Relaxed structures: TiTaNbN3

Hydrostatic pressure was applied to TiTaNbN3. The atoms and the lattice relaxed at each pressure.

TiTaNbN3 (P3m1), at 5 GPa, relaxed in PBEsol (Quantum ESPRESSO):
{"group": "P3m1", "cell": {"a": 3.021, "c": 7.55}, "sites": [["N", "1a", 0, 0, 0.6708], ["N", "1b", "1/3", "2/3", 0.009], ["N", "1c", "2/3", "1/3", 0.3207], ["Nb", "1b", "1/3", "2/3", 0.4928], ["Ta", "1c", "2/3", "1/3", 0.8395], ["Ti", "1a", 0, 0, 0.1671]]}

TiTaNbN3 (P3m1), at 10 GPa, relaxed in PBEsol (Quantum ESPRESSO):
{"group": "P3m1", "cell": {"a": 3.007, "c": 7.517}, "sites": [["N", "1a", 0, 0, 0.6705], ["N", "1b", "1/3", "2/3", 0.0095], ["N", "1c", "2/3", "1/3", 0.3204], ["Nb", "1b", "1/3", "2/3", 0.4928], ["Ta", "1c", "2/3", "1/3", 0.8397], ["Ti", "1a", 0, 0, 0.1671]]}

TiTaNbN3 (P3m1), at 20 GPa, relaxed in PBEsol (Quantum ESPRESSO):
{"group": "P3m1", "cell": {"a": 2.981, "c": 7.457}, "sites": [["N", "1a", 0, 0, 0.6701], ["N", "1b", "1/3", "2/3", 0.0104], ["N", "1c", "2/3", "1/3", 0.3199], ["Nb", "1b", "1/3", "2/3", 0.4926], ["Ta", "1c", "2/3", "1/3", 0.8399], ["Ti", "1a", 0, 0, 0.1671]]}
